Magnetic moments of BaGd2PdO5 (P4/mbm)

The starting structure is Materials Project mp-505438.

Method
VASP relaxed the atoms and the lattice in PBE+U, with PBE PAW potentials (O, Pd, Ba_sv_GW, Gd), a 520 eV cutoff, Gaussian smearing of 0.05 eV, U = 6 eV on Gd f and 4×4×4 k-points along the computed cell's own vectors. The spins are collinear and spin–orbit coupling is left out, so no moment has an orbital part. An atom's moment is the part within a sphere round it, so the atoms' moments needn't add up to the cell's. In a test, a search of spin orders like the one below ended with antiparallel spins for three in four known antiferromagnets, and with parallel ones for seven in eight ferromagnets.

Computing times, on virtual CPUs of a shared Intel Xeon server
Method | k-points | Work | Runs | Total CPU time
PBE+U (VASP) | 4×4×4 | 1 cell of 18 atoms, relaxed | 4 | 3.3 h
A total includes any relaxation, mostly from another method's geometry, and further runs for band edges, spin states, other properties or references, whose cells and meshes can differ.

The PBE+U formation energy is against the pure elements, each relaxed by the same method. It includes the fitted corrections of Wang et al. (2021) that the Materials Project uses: −0.687 eV for each O. In a test on known compounds, such values lay typically 0.05 eV per atom from measured enthalpies, and over 0.18 in one case of ten. It doesn't show whether the crystal is stable against other compounds.

Results
Net spin moment of the 18-atom cell: PBE+U gives 28.00 μB
Formation energy: PBE+U gives −3.025 eV/atom
Volume: PBE+U gives 14.64 Å³ per atom

In PBE+U the state given has parallel spins, and a gap at the computed k-points. Its spins started with sizes of 7 μB on Gd. The crystal was first relaxed from a start with parallel spins, and two other patterns of signs were then tried at that geometry. The first state is the one given. The nearest other had antiparallel spins that cancel, and lay within 1 meV per atom of Gd of it, above or below. So small a difference leaves the true order open. The relaxation kept the symmetry of the atoms and their starting spins. Any distortions of under 0.02 Å were then averaged out.

Structure
The crystal is tetragonal (P4/mbm). Its 18-atom cell in fractional coordinates:
a, b, c = 6.667, 6.667, 5.928 Å; α, β, γ = 90°, 90°, 90°
O 0.8593 0.3593 0.255
O 0.3593 0.1407 0.255
O 0.3593 0.1407 0.745
O 0.6407 0.8593 0.745
O 0.8593 0.3593 0.745
O 0.1407 0.6407 0.255
O 0.5 0.5 0.5
O 0.1407 0.6407 0.745
O 0 0 0.5
O 0.6407 0.8593 0.255
Pd 0 0.5 0
Pd 0.5 0 0
Ba 0 0 0
Ba 0.5 0.5 0
Gd 0.1743 0.3257 0.5
Gd 0.8257 0.6743 0.5
Gd 0.3257 0.8257 0.5
Gd 0.6743 0.1743 0.5

Spin moments in μB, in the same order of atoms:
PBE+U: −0.02 −0.02 −0.02 −0.02 −0.02 −0.02 −0.03 −0.02 −0.03 −0.02 0.00 0.00 0.00 0.00 6.84 6.84 6.84 6.84

Experiment
The measured lattice constant a is 6.608 Å (Crystallography Open Database entry 2002773, 1996), while PBE+U gives 6.667 Å. The measured lattice constant c is 5.873 Å (Crystallography Open Database entry 2002773, 1996), while PBE+U gives 5.928 Å.